Relaxed structures: CdTiO3

In CdTiO3, one Cd atom in 8 (site 1 of 2) was replaced by Al, Zn or Ga. All runs used one cell of 40 atoms, in which the atoms and the lattice relaxed.

CdTiO3 (Pmc21), relaxed in r2SCAN+rVV10:
{"group": "Pmc2_1", "cell": {"a": 7.595, "b": 5.301, "c": 5.421}, "sites": [["Cd", "2a", 0, 0.2376, 0.0012], ["Cd", "2b", 0.5, 0.2551, 0.0836], ["O", "2a", 0, 0.3426, 0.5786], ["O", "2b", 0.5, 0.16, 0.5206], ["O", "4c", 0.2015, 0.051, 0.2532], ["O", "4c", 0.2973, 0.45, 0.8479], ["Ti", "4c", 0.2494, 0.2539, 0.5349]]}

Al substituting for Cd (site 1 of 2) in CdTiO3 (Pmc21), 1 in 8, relaxed in r2SCAN:
40
Lattice="0 5.3925 5.3882 0 -5.2955 5.2961 7.6108 0 0" pbc="T T T"
O 1.372 0.469 1.128
O 6.238 0.469 1.128
Cd 0 -1.209 2.802
O 3.805 0.85 2.751
Ti 1.894 1.401 2.923
Ti 5.717 1.401 2.923
Cd 3.805 -1.437 3.034
O 0 1.858 3.08
O 1.557 -0.212 4.009
O 6.054 -0.212 4.009
O 2.353 -2.817 4.413
O 5.257 -2.817 4.413
O 2.219 2.439 4.545
O 5.392 2.439 4.545
O 0 3.902 5.129
O 3.805 -0.809 5.537
Cd 0 1.51 5.478
Al 0 -3.962 5.558
Ti 1.898 -1.315 5.564
Ti 5.712 -1.315 5.564
Cd 3.805 1.375 5.608
Ti 1.895 4.058 5.582
Ti 5.715 4.058 5.582
Cd 3.805 -4.087 5.678
O 0 -2.128 5.679
O 3.805 4.234 6.134
O 1.422 0.219 6.764
O 6.189 0.219 6.764
O 2.254 -2.367 7.15
O 5.357 -2.367 7.15
O 1.557 2.973 7.194
O 6.054 2.973 7.194
O 3.805 1.446 7.794
Cd 0 -1.139 8.122
Cd 3.805 -1.195 8.179
Ti 1.9 1.419 8.299
Ti 5.711 1.419 8.299
O 0 1.305 9.112
O 2.254 -0.166 9.35
O 5.357 -0.166 9.35

Al substituting for Cd (site 1 of 2) in CdTiO3 (Pmc21), 1 in 8, relaxed in PBEsol:
40
Lattice="0 5.3743 5.3716 0 -5.2787 5.2808 7.5869 0 0" pbc="T T T"
O 1.376 0.461 1.128
O 6.211 0.461 1.128
O 3.793 0.842 2.741
Cd 0 -1.212 2.801
Ti 1.889 1.389 2.915
Ti 5.698 1.389 2.915
Cd 3.793 -1.438 3.027
O 0 1.858 3.059
O 1.548 -0.212 3.994
O 6.039 -0.212 3.994
O 2.343 -2.818 4.408
O 5.244 -2.818 4.408
O 2.208 2.425 4.536
O 5.379 2.425 4.536
O 0 3.903 5.104
Al 0 -3.95 5.54
O 3.793 -0.803 5.512
Cd 0 1.506 5.458
Ti 1.892 -1.31 5.55
Ti 5.695 -1.31 5.55
Cd 3.793 1.371 5.591
Ti 1.89 4.046 5.572
Ti 5.697 4.046 5.572
Cd 3.793 -4.075 5.666
O 0 -2.112 5.66
O 3.793 4.221 6.119
O 1.411 0.221 6.74
O 6.176 0.221 6.74
O 2.249 -2.356 7.13
O 5.338 -2.356 7.13
O 1.548 2.968 7.173
O 6.039 2.968 7.173
O 3.793 1.451 7.765
Cd 0 -1.134 8.097
Cd 3.793 -1.2 8.162
Ti 1.892 1.412 8.273
Ti 5.695 1.412 8.273
O 0 1.303 9.073
O 2.249 -0.167 9.318
O 5.338 -0.167 9.318

Al substituting for Cd (site 1 of 2) in CdTiO3 (Pmc21), 1 in 8, relaxed in r2SCAN+rVV10:
40
Lattice="0 5.3768 5.3743 0 -5.2827 5.2851 7.5887 0 0" pbc="T T T"
O 1.372 0.463 1.125
O 6.216 0.463 1.125
O 3.794 0.843 2.745
Cd 0 -1.211 2.801
Ti 1.89 1.393 2.916
Ti 5.699 1.393 2.916
Cd 3.794 -1.438 3.029
O 0 1.854 3.067
O 1.551 -0.21 4.001
O 6.038 -0.21 4.001
O 2.346 -2.813 4.404
O 5.242 -2.813 4.404
O 2.212 2.432 4.533
O 5.376 2.432 4.533
O 0 3.895 5.111
Al 0 -3.955 5.546
O 3.794 -0.807 5.524
Cd 0 1.507 5.461
Ti 1.893 -1.313 5.553
Ti 5.696 -1.313 5.553
Cd 3.794 1.372 5.594
Ti 1.89 4.048 5.571
Ti 5.699 4.048 5.571
Cd 3.794 -4.077 5.667
O 0 -2.122 5.668
O 3.794 4.219 6.121
O 1.414 0.22 6.748
O 6.175 0.22 6.748
O 2.25 -2.362 7.133
O 5.339 -2.362 7.133
O 1.551 2.966 7.176
O 6.038 2.966 7.176
O 3.794 1.442 7.773
Cd 0 -1.138 8.104
Cd 3.794 -1.198 8.165
Ti 1.893 1.414 8.279
Ti 5.696 1.414 8.279
O 0 1.3 9.089
O 2.249 -0.166 9.328
O 5.34 -0.166 9.328

Zn substituting for Cd (site 1 of 2) in CdTiO3 (Pmc21), 1 in 8, relaxed in r2SCAN:
40
Lattice="0 5.3157 5.4149 0 -5.2896 5.3893 7.6024 0 0" pbc="T T T"
O 1.442 0.39 1.261
O 6.16 0.39 1.261
Cd 0 -1.319 2.719
O 3.801 0.836 2.765
Ti 1.88 1.348 2.856
Ti 5.722 1.348 2.856
Cd 3.801 -1.373 3.123
O 0 1.844 3.133
O 1.526 -0.262 4.043
O 6.076 -0.262 4.043
O 2.305 -2.885 4.572
O 5.297 -2.885 4.572
O 2.262 2.394 4.588
O 5.34 2.394 4.588
Cd 0 1.275 5.383
Zn 0 -3.93 5.52
O 3.801 -0.821 5.52
Ti 1.908 -1.356 5.578
Ti 5.695 -1.356 5.578
Ti 1.884 3.966 5.588
Ti 5.718 3.966 5.588
O 3.801 4.434 5.619
Cd 3.801 -3.963 5.836
O 0 -1.919 5.801
Cd 3.801 1.366 5.85
O 0 3.509 5.812
O 1.491 0.297 6.778
O 6.111 0.297 6.778
O 2.261 -2.347 7.282
O 5.341 -2.347 7.282
O 2.158 2.961 7.328
O 5.444 2.961 7.328
Cd 0 -1.223 8.098
O 3.801 0.909 8.184
Ti 1.878 1.343 8.322
Ti 5.725 1.343 8.322
Cd 3.801 -1.322 8.561
O 0 1.745 8.787
O 1.618 -0.296 9.431
O 5.985 -0.296 9.431

Zn substituting for Cd (site 1 of 2) in CdTiO3 (Pmc21), 1 in 8, relaxed in PBEsol:
40
Lattice="0 5.2916 5.3923 0 -5.272 5.3732 7.5842 0 0" pbc="T T T"
O 1.436 0.391 1.246
O 6.148 0.391 1.246
Cd 0 -1.322 2.714
O 3.792 0.828 2.753
Ti 1.876 1.337 2.849
Ti 5.708 1.337 2.849
Cd 3.792 -1.369 3.118
O 0 1.838 3.122
O 1.52 -0.267 4.019
O 6.064 -0.267 4.019
O 2.301 -2.884 4.559
O 5.283 -2.884 4.559
O 2.26 2.375 4.57
O 5.324 2.375 4.57
Cd 0 1.27 5.365
Zn 0 -3.917 5.5
O 3.792 -0.815 5.497
Ti 1.903 -1.35 5.564
Ti 5.681 -1.35 5.564
Ti 1.881 3.953 5.568
Ti 5.704 3.953 5.568
O 3.792 4.421 5.593
Cd 3.792 -3.945 5.823
O 0 -1.912 5.782
Cd 3.792 1.362 5.831
O 0 3.489 5.801
O 1.486 0.294 6.744
O 6.099 0.294 6.744
O 2.259 -2.336 7.258
O 5.325 -2.336 7.258
O 2.162 2.948 7.302
O 5.423 2.948 7.302
Cd 0 -1.223 8.068
O 3.792 0.89 8.154
Ti 1.877 1.334 8.293
Ti 5.708 1.334 8.293
Cd 3.792 -1.328 8.537
O 0 1.732 8.764
O 1.607 -0.306 9.391
O 5.977 -0.306 9.391

Zn substituting for Cd (site 1 of 2) in CdTiO3 (Pmc21), 1 in 8, relaxed in r2SCAN+rVV10:
40
Lattice="0 5.2804 5.3835 0 -5.2753 5.3786 7.5857 0 0" pbc="T T T"
O 1.441 0.375 1.243
O 6.145 0.375 1.243
Cd 0 -1.323 2.713
O 3.793 0.821 2.752
Ti 1.882 1.335 2.876
Ti 5.703 1.335 2.876
Cd 3.793 -1.38 3.126
O 0 1.826 3.106
O 1.524 -0.272 4.015
O 6.062 -0.272 4.015
O 2.3 -2.886 4.548
O 5.285 -2.886 4.548
O 2.257 2.369 4.552
O 5.328 2.369 4.552
Cd 0 1.265 5.368
Zn 0 -3.923 5.52
O 3.793 -0.822 5.493
Ti 1.902 -1.345 5.581
Ti 5.684 -1.345 5.581
Ti 1.877 3.963 5.58
Ti 5.709 3.963 5.58
O 3.793 4.409 5.578
Cd 3.793 -3.936 5.834
O 0 -1.926 5.773
Cd 3.793 1.369 5.836
O 0 3.479 5.774
O 1.489 0.271 6.737
O 6.097 0.271 6.737
O 2.262 -2.355 7.245
O 5.323 -2.355 7.245
O 2.162 2.929 7.278
O 5.423 2.929 7.278
Cd 0 -1.237 8.07
O 3.793 0.88 8.146
Ti 1.879 1.323 8.309
Ti 5.706 1.323 8.309
Cd 3.793 -1.341 8.541
O 0 1.722 8.734
O 1.611 -0.316 9.382
O 5.974 -0.316 9.382

Ga substituting for Cd (site 1 of 2) in CdTiO3 (Pmc21), 1 in 8, relaxed in r2SCAN:
40
Lattice="0 5.3943 5.3928 0 -5.3027 5.3041 7.6248 0 0" pbc="T T T"
O 1.416 0.436 1.159
O 6.209 0.436 1.159
O 3.812 0.857 2.761
Cd 0 -1.287 2.883
Ti 1.893 1.39 2.931
Ti 5.732 1.39 2.931
Cd 3.812 -1.434 3.029
O 0 1.86 3.075
O 1.563 -0.207 4.014
O 6.062 -0.207 4.014
O 2.359 -2.817 4.412
O 5.265 -2.817 4.412
O 2.223 2.444 4.544
O 5.402 2.444 4.544
O 0 3.915 5.126
O 3.812 -0.802 5.541
Cd 0 1.504 5.483
Ga 0 -3.965 5.561
Ti 1.921 -1.313 5.579
Ti 5.703 -1.313 5.579
Cd 3.812 1.383 5.606
Ti 1.893 4.056 5.598
Ti 5.732 4.056 5.598
Cd 3.812 -4.093 5.687
O 0 -2.063 5.666
O 3.812 4.229 6.129
O 1.431 0.224 6.766
O 6.194 0.224 6.766
O 2.254 -2.372 7.152
O 5.371 -2.372 7.152
O 1.563 2.975 7.194
O 6.062 2.975 7.194
O 3.812 1.449 7.79
Cd 0 -1.139 8.128
Cd 3.812 -1.252 8.241
Ti 1.921 1.41 8.302
Ti 5.703 1.41 8.302
O 0 1.325 9.051
O 2.254 -0.163 9.36
O 5.371 -0.163 9.36

Ga substituting for Cd (site 1 of 2) in CdTiO3 (Pmc21), 1 in 8, relaxed in PBEsol:
40
Lattice="0 5.3779 5.3764 0 -5.2885 5.2898 7.6017 0 0" pbc="T T T"
O 1.418 0.433 1.157
O 6.184 0.433 1.157
O 3.801 0.85 2.75
Cd 0 -1.289 2.879
Ti 1.888 1.382 2.923
Ti 5.713 1.382 2.923
Cd 3.801 -1.433 3.024
O 0 1.86 3.06
O 1.555 -0.21 3.998
O 6.046 -0.21 3.998
O 2.353 -2.816 4.406
O 5.249 -2.816 4.406
O 2.215 2.431 4.536
O 5.387 2.431 4.536
O 0 3.907 5.107
Ga 0 -3.954 5.545
O 3.801 -0.797 5.518
Cd 0 1.503 5.464
O 0 -2.05 5.649
Ti 1.914 -1.306 5.565
Ti 5.688 -1.306 5.565
Cd 3.801 1.378 5.589
Ti 1.888 4.043 5.584
Ti 5.713 4.043 5.584
Cd 3.801 -4.083 5.674
O 3.801 4.218 6.116
O 1.421 0.225 6.742
O 6.18 0.225 6.742
O 2.249 -2.363 7.135
O 5.353 -2.363 7.135
O 1.555 2.968 7.176
O 6.047 2.968 7.176
O 3.801 1.449 7.763
Cd 0 -1.135 8.104
Cd 3.801 -1.253 8.221
Ti 1.915 1.404 8.276
Ti 5.687 1.404 8.276
O 0 1.319 9.017
O 2.248 -0.167 9.33
O 5.353 -0.167 9.33

Ga substituting for Cd (site 1 of 2) in CdTiO3 (Pmc21), 1 in 8, relaxed in r2SCAN+rVV10:
40
Lattice="0 5.379 5.3768 0 -5.2929 5.2936 7.6023 0 0" pbc="T T T"
O 1.415 0.436 1.154
O 6.188 0.436 1.154
O 3.801 0.852 2.753
Cd 0 -1.299 2.889
Ti 1.888 1.383 2.922
Ti 5.715 1.383 2.922
Cd 3.801 -1.435 3.025
O 0 1.857 3.062
O 1.557 -0.208 4.004
O 6.045 -0.208 4.004
O 2.353 -2.813 4.404
O 5.25 -2.813 4.404
O 2.215 2.436 4.531
O 5.387 2.436 4.531
O 0 3.908 5.109
Ga 0 -3.958 5.548
O 3.801 -0.801 5.527
Cd 0 1.5 5.464
Ti 1.915 -1.311 5.568
Ti 5.687 -1.311 5.568
Cd 3.801 1.378 5.589
Ti 1.887 4.047 5.585
Ti 5.715 4.047 5.585
Cd 3.801 -4.085 5.674
O 0 -2.059 5.652
O 3.801 4.215 6.115
O 1.424 0.222 6.746
O 6.178 0.222 6.746
O 2.248 -2.369 7.136
O 5.354 -2.369 7.136
O 1.557 2.965 7.175
O 6.045 2.965 7.175
O 3.801 1.442 7.769
Cd 0 -1.141 8.11
Cd 3.801 -1.258 8.228
Ti 1.915 1.401 8.278
Ti 5.687 1.401 8.278
O 0 1.317 9.026
O 2.248 -0.167 9.337
O 5.355 -0.167 9.337
